Relaxed structures: Mo3Si

In Mo3Si, one Mo atom in 24 was replaced by Ni, Zn or Ga. All runs used one cell of 32 atoms, in which the atoms and the lattice relaxed.

Ni substituting for Mo in Mo3Si (Pm-3n), 1 in 24, relaxed in r2SCAN:
{"group": "I-4m2", "cell": {"a": 9.747, "c": 9.741}, "sites": [["Mo", "2a", 0, 0, 0], ["Mo", "2b", 0, 0, 0.5], ["Mo", "2c", 0, 0.5, 0.25], ["Mo", "4e", 0, 0, 0.2494], ["Mo", "4f", 0, 0.5, 0.0003], ["Mo", "16j", 0.1245, 0.2497, 0.1239], ["Mo", "16j", 0.125, 0.2505, 0.6245], ["Ni", "2d", 0, 0.5, 0.75], ["Si", "8i", 0, 0.2505, 0.374], ["Si", "8i", 0, 0.256, 0.8717]]}

Ni substituting for Mo in Mo3Si (Pm-3n), 1 in 24, relaxed in PBEsol:
{"group": "I-4m2", "cell": {"a": 9.701, "c": 9.696}, "sites": [["Mo", "2a", 0, 0, 0], ["Mo", "2b", 0, 0, 0.5], ["Mo", "2c", 0, 0.5, 0.25], ["Mo", "4e", 0, 0, 0.2495], ["Mo", "4f", 0, 0.5, 0.0004], ["Mo", "16j", 0.1246, 0.2497, 0.124], ["Mo", "16j", 0.125, 0.2504, 0.6245], ["Ni", "2d", 0, 0.5, 0.75], ["Si", "8i", 0, 0.2504, 0.374], ["Si", "8i", 0, 0.256, 0.8719]]}

Ni substituting for Mo in Mo3Si (Pm-3n), 1 in 24, relaxed in HSE06:
{"group": "I-4m2", "cell": {"a": 9.701, "c": 9.697}, "sites": [["Mo", "2a", 0, 0, 0], ["Mo", "2b", 0, 0, 0.5], ["Mo", "2c", 0, 0.5, 0.25], ["Mo", "4e", 0, 0, 0.2493], ["Mo", "4f", 0, 0.5, 0.0011], ["Mo", "16j", 0.1244, 0.2496, 0.1237], ["Mo", "16j", 0.1254, 0.2502, 0.6244], ["Ni", "2d", 0, 0.5, 0.75], ["Si", "8i", 0, 0.2505, 0.3739], ["Si", "8i", 0, 0.257, 0.871]]}

Zn substituting for Mo in Mo3Si (Pm-3n), 1 in 24, relaxed in r2SCAN:
{"group": "I-4m2", "cell": {"a": 9.766, "c": 9.771}, "sites": [["Mo", "2b", 0, 0, 0.5], ["Mo", "2c", 0, 0.5, 0.25], ["Mo", "2d", 0, 0.5, 0.75], ["Mo", "4e", 0, 0, 0.252], ["Mo", "4f", 0, 0.5, 0.0005], ["Mo", "16j", 0.1248, 0.2501, 0.6254], ["Mo", "16j", 0.1254, 0.2493, 0.1256], ["Si", "8i", 0, 0.2475, 0.8757], ["Si", "8i", 0, 0.2493, 0.3758], ["Zn", "2a", 0, 0, 0]]}

Zn substituting for Mo in Mo3Si (Pm-3n), 1 in 24, relaxed in PBEsol:
{"group": "I-4m2", "cell": {"a": 9.719, "c": 9.726}, "sites": [["Mo", "2b", 0, 0, 0.5], ["Mo", "2c", 0, 0.5, 0.25], ["Mo", "2d", 0, 0.5, 0.75], ["Mo", "4e", 0, 0, 0.252], ["Mo", "4f", 0, 0.5, 0.0004], ["Mo", "16j", 0.1248, 0.25, 0.6253], ["Mo", "16j", 0.1252, 0.2494, 0.1257], ["Si", "8i", 0, 0.2476, 0.8755], ["Si", "8i", 0, 0.2493, 0.3758], ["Zn", "2a", 0, 0, 0]]}

Zn substituting for Mo in Mo3Si (Pm-3n), 1 in 24, relaxed in HSE06:
{"group": "I-4m2", "cell": {"a": 9.723, "c": 9.726}, "sites": [["Mo", "2b", 0, 0, 0.5], ["Mo", "2c", 0, 0.5, 0.25], ["Mo", "2d", 0, 0.5, 0.75], ["Mo", "4e", 0, 0, 0.2523], ["Mo", "4f", 0, 0.5, 0.0006], ["Mo", "16j", 0.1249, 0.25, 0.6255], ["Mo", "16j", 0.1258, 0.2497, 0.1256], ["Si", "8i", 0, 0.2476, 0.8758], ["Si", "8i", 0, 0.249, 0.3759], ["Zn", "2a", 0, 0, 0]]}

Ga substituting for Mo in Mo3Si (Pm-3n), 1 in 24, relaxed in r2SCAN:
{"group": "I-4m2", "cell": {"a": 9.782, "c": 9.756}, "sites": [["Ga", "2d", 0, 0.5, 0.75], ["Mo", "2a", 0, 0, 0], ["Mo", "2b", 0, 0, 0.5], ["Mo", "2c", 0, 0.5, 0.25], ["Mo", "4e", 0, 0, 0.2507], ["Mo", "4f", 0, 0.5, 0.5002], ["Mo", "16j", 0.1249, 0.2502, 0.1249], ["Mo", "16j", 0.1255, 0.25, 0.625], ["Si", "8i", 0, 0.2503, 0.8756], ["Si", "8i", 0, 0.2512, 0.375]]}

Ga substituting for Mo in Mo3Si (Pm-3n), 1 in 24, relaxed in PBEsol:
{"group": "I-4m2", "cell": {"a": 9.735, "c": 9.713}, "sites": [["Ga", "2d", 0, 0.5, 0.75], ["Mo", "2a", 0, 0, 0], ["Mo", "2b", 0, 0, 0.5], ["Mo", "2c", 0, 0.5, 0.25], ["Mo", "4e", 0, 0, 0.2507], ["Mo", "4f", 0, 0.5, 0.5002], ["Mo", "16j", 0.1248, 0.2502, 0.125], ["Mo", "16j", 0.1254, 0.2498, 0.6248], ["Si", "8i", 0, 0.2502, 0.8758], ["Si", "8i", 0, 0.2512, 0.3751]]}

Ga substituting for Mo in Mo3Si (Pm-3n), 1 in 24, relaxed in HSE12s:
{"group": "I-4m2", "cell": {"a": 9.717, "c": 9.687}, "sites": [["Ga", "2d", 0, 0.5, 0.75], ["Mo", "2a", 0, 0, 0], ["Mo", "2b", 0, 0, 0.5], ["Mo", "2c", 0, 0.5, 0.25], ["Mo", "4e", 0, 0, 0.2509], ["Mo", "4f", 0, 0.5, 0.0003], ["Mo", "16j", 0.125, 0.2501, 0.1249], ["Mo", "16j", 0.1259, 0.2497, 0.6251], ["Si", "8i", 0, 0.2501, 0.8757], ["Si", "8i", 0, 0.2514, 0.3751]]}

Ga substituting for Mo in Mo3Si (Pm-3n), 1 in 24, relaxed in HSE06:
{"group": "I-4m2", "cell": {"a": 9.739, "c": 9.708}, "sites": [["Ga", "2d", 0, 0.5, 0.75], ["Mo", "2a", 0, 0, 0], ["Mo", "2b", 0, 0, 0.5], ["Mo", "2c", 0, 0.5, 0.25], ["Mo", "4e", 0, 0, 0.2508], ["Mo", "4f", 0, 0.5, 0], ["Mo", "16j", 0.125, 0.2502, 0.1249], ["Mo", "16j", 0.1259, 0.2496, 0.6251], ["Si", "8i", 0, 0.2503, 0.8757], ["Si", "8i", 0, 0.2515, 0.3751]]}
